Relaxed structures: Pt2GeSi2

Films of Pt2GeSi2 with (010) faces were cut to different thicknesses. Each has the bulk's composition, and bare surfaces. Indices refer to the conventional cell of the ordered crystal (P21/m). The in-plane lattice was held at the bulk's, and all atoms relaxed.

Pt2GeSi2 (P21/m), relaxed in PBEsol:
{"group": "P2_1/m", "cell": {"a": 5.968, "b": 3.602, "c": 7.87, "beta": 92.52}, "sites": [["Ge", "2e", 0.4349, 0.25, 0.6382], ["Pt", "2e", 0.1836, 0.75, 0.4769], ["Pt", "2e", 0.2991, 0.75, 0.8402], ["Si", "2e", 0.0863, 0.25, 0.2799], ["Si", "2e", 0.3115, 0.25, 0.0368]]}

The (010) surface of Pt2GeSi2 (P21/m), 3.6 Å film, relaxed in PBEsol:
10
Lattice="7.8698 0.0005 0 -0.2628 5.9623 0 0 0 14.8003" pbc="T T F"
Ge 2.861 2.788 5.675
Si 0.828 1.604 6.463
Si 5.786 0.077 7.235
Pt 6.625 2.213 7.242
Pt 3.73 4.532 7.197
Pt 3.877 1.431 7.603
Pt 0.982 3.75 7.558
Si 1.821 5.886 7.566
Si 6.779 4.358 8.338
Ge 4.746 3.174 9.126

The (010) surface of Pt2GeSi2 (P21/m), 5.4 Å film, relaxed in PBEsol:
15
Lattice="7.8698 0.0005 0 -0.2628 5.9623 0 0 0 16.6006" pbc="T T F"
Ge 2.711 3.212 6.459
Pt 6.494 1.902 6.589
Pt 3.72 1.017 6.669
Si 7.331 4.072 6.748
Si 5.535 5.639 6.85
Si 2.089 0.555 8.3
Si 0.208 1.921 8.3
Ge 4.856 2.52 8.3
Pt 1.19 4.21 8.3
Pt 3.873 4.727 8.3
Si 5.535 5.639 9.75
Pt 3.72 1.017 9.932
Si 7.331 4.072 9.853
Pt 6.494 1.902 10.012
Ge 2.711 3.212 10.141

The (010) surface of Pt2GeSi2 (P21/m), 7.2 Å film, relaxed in PBEsol:
20
Lattice="7.8698 0.0005 0 -0.2628 5.9623 0 0 0 18.4008" pbc="T T F"
Ge 2.712 3.326 6.416
Pt 6.522 1.974 6.518
Pt 3.762 1.174 6.716
Si 7.324 4.164 6.698
Si 5.521 5.709 6.744
Si 2.133 0.589 8.287
Si 0.166 1.934 8.298
Ge 4.937 2.631 8.331
Pt 1.142 4.241 8.279
Pt 3.92 4.872 8.259
Pt 3.687 1.091 10.142
Pt 6.465 1.721 10.122
Ge 2.67 3.332 10.069
Si 7.442 4.029 10.103
Si 5.474 5.374 10.114
Si 2.086 0.254 11.657
Si 0.283 1.799 11.703
Pt 3.845 4.788 11.684
Pt 1.085 3.989 11.883
Ge 4.895 2.637 11.984
